Relaxed structures: TaMnGa2

One point defect at a time was put into TaMnGa2: Ga-on-Mn antisite; He interstitial. The perfect cell has 32 atoms. Its lattice was held, and the atoms relaxed.

TaMnGa2 (P4/mmm), spin-polarized, relaxed in r2SCAN+rVV10:
{"group": "P4/mmm", "cell": {"a": 3.94, "c": 3.87}, "sites": [["Ga", "2e", 0, 0.5, 0.5], ["Mn", "1c", 0.5, 0.5, 0], ["Ta", "1a", 0, 0, 0]]}

A neutral Ga-on-Mn antisite in TaMnGa2 (P4/mmm), 32-atom cell, spin-polarized, relaxed in r2SCAN:
{"group": "I4/mmm", "cell": {"a": 11.189, "c": 7.764}, "sites": [["Ga", "2a", 0, 0, 0], ["Ga", "16k", 0.1238, 0.3762, 0.25], ["Ga", "16m", 0.1296, 0.1296, 0.2563], ["Mn", "2b", 0, 0, 0.5], ["Mn", "4c", 0, 0.5, 0], ["Mn", "8h", 0.2488, 0.2488, 0], ["Ta", "8i", 0, 0.2422, 0], ["Ta", "8j", 0, 0.2495, 0.5]]}

A neutral Ga-on-Mn antisite in TaMnGa2 (P4/mmm), 32-atom cell, spin-polarized, relaxed in PBEsol:
{"group": "I4/mmm", "cell": {"a": 10.908, "c": 7.821}, "sites": [["Ga", "2a", 0, 0, 0], ["Ga", "16k", 0.1238, 0.3762, 0.25], ["Ga", "16m", 0.1292, 0.1292, 0.2564], ["Mn", "2b", 0, 0, 0.5], ["Mn", "4c", 0, 0.5, 0], ["Mn", "8h", 0.2496, 0.2496, 0], ["Ta", "8i", 0, 0.2445, 0], ["Ta", "8j", 0, 0.2508, 0.5]]}

A neutral Ga-on-Mn antisite in TaMnGa2 (P4/mmm), 32-atom cell, spin-polarized, relaxed in r2SCAN+rVV10:
{"group": "I4/mmm", "cell": {"a": 11.143, "c": 7.74}, "sites": [["Ga", "2a", 0, 0, 0], ["Ga", "16k", 0.1238, 0.3762, 0.25], ["Ga", "16m", 0.1295, 0.1295, 0.2562], ["Mn", "2b", 0, 0, 0.5], ["Mn", "4c", 0, 0.5, 0], ["Mn", "8h", 0.2488, 0.2488, 0], ["Ta", "8i", 0, 0.2424, 0], ["Ta", "8j", 0, 0.2496, 0.5]]}

A neutral He interstitial in TaMnGa2 (P4/mmm), 32-atom cell, spin-polarized, relaxed in r2SCAN:
{"group": "I4/mmm", "cell": {"a": 11.189, "c": 7.764}, "sites": [["Ga", "8h", 0.1273, 0.1273, 0.5], ["Ga", "8h", 0.1382, 0.1382, 0], ["Ga", "16l", 0.1208, 0.3721, 0.5], ["He", "2a", 0, 0, 0], ["Mn", "4d", 0, 0.5, 0.25], ["Mn", "4e", 0, 0, 0.2729], ["Mn", "8f", 0.25, 0.25, 0.25], ["Ta", "16n", 0, 0.2489, 0.2418]]}

A neutral He interstitial in TaMnGa2 (P4/mmm), 32-atom cell, spin-polarized, relaxed in PBEsol:
{"group": "I4/mmm", "cell": {"a": 10.908, "c": 7.821}, "sites": [["Ga", "8h", 0.127, 0.127, 0.5], ["Ga", "8h", 0.1392, 0.1392, 0], ["Ga", "16l", 0.1204, 0.3738, 0.5], ["He", "2a", 0, 0, 0], ["Mn", "4d", 0, 0.5, 0.25], ["Mn", "4e", 0, 0, 0.2737], ["Mn", "8f", 0.25, 0.25, 0.25], ["Ta", "16n", 0, 0.2488, 0.2439]]}

A neutral He interstitial in TaMnGa2 (P4/mmm), 32-atom cell, spin-polarized, relaxed in r2SCAN+rVV10:
{"group": "I4/mmm", "cell": {"a": 11.143, "c": 7.74}, "sites": [["Ga", "8h", 0.1272, 0.1272, 0.5], ["Ga", "8h", 0.1382, 0.1382, 0], ["Ga", "16l", 0.1207, 0.372, 0.5], ["He", "2a", 0, 0, 0], ["Mn", "4d", 0, 0.5, 0.25], ["Mn", "4e", 0, 0, 0.2727], ["Mn", "8f", 0.25, 0.25, 0.25], ["Ta", "16n", 0, 0.2489, 0.2418]]}
